Relaxed structures: BiSb3S6

Biaxial strain was applied to a sheet of BiSb3S6 in its plane. Positive strain is tensile. Only the atoms relaxed in the strained cells.

A sheet of BiSb3S6, relaxed in LDA (GPAW):
10
Lattice="0 3.854 0 -6.7147 0 0 0 0 19.4625" pbc="T T F"
S -2.271 0 6.517
S -5.567 1.927 6.486
Sb -4.473 0 7.853
Sb -1.143 1.927 7.962
S -0.028 0 9.693
S -3.317 1.927 9.664
Bi -2.224 0 11.482
Sb -5.617 1.927 11.542
S -4.578 0 12.951
S -0.998 1.927 12.971

A sheet of BiSb3S6, -0.8% biaxial strain in its plane, relaxed in LDA (GPAW):
10
Lattice="0 3.8236 0 -6.6615 0 0 0 0 19.4625" pbc="T T F"
S -2.243 0 6.49
S -5.536 1.912 6.459
Sb -4.439 0 7.845
Sb -1.127 1.912 7.946
S -0.014 0 9.696
S -3.306 1.912 9.661
Bi -2.21 0 11.493
Sb -5.569 1.912 11.554
S -4.533 0 12.982
S -0.999 1.912 12.996

A sheet of BiSb3S6, +0.8% biaxial strain in its plane, relaxed in LDA (GPAW) (doubtful):
10
Lattice="0 3.8852 0 -6.769 0 0 0 0 19.4625" pbc="T T F"
S -2.305 0 6.544
S -5.592 1.943 6.514
Sb -4.507 0 7.861
Sb -1.162 1.943 7.979
S -0.05 0 9.69
S -3.32 1.943 9.67
Bi -2.237 0 11.471
Sb -5.668 1.943 11.528
S -4.628 0 12.918
S -0.992 1.943 12.945

A sheet of BiSb3S6, +1.6% biaxial strain in its plane, relaxed in LDA (GPAW) (doubtful):
10
Lattice="0 3.9161 0 -6.8227 0 0 0 0 19.4625" pbc="T T F"
S -5.609 1.958 6.54
S -2.344 0 6.573
Sb -4.541 0 7.865
Sb -1.188 1.958 8
S -0.078 0 9.687
S -3.315 1.958 9.675
Bi -2.247 0 11.461
Sb -5.719 1.958 11.515
S -4.68 0 12.884
S -0.981 1.958 12.921
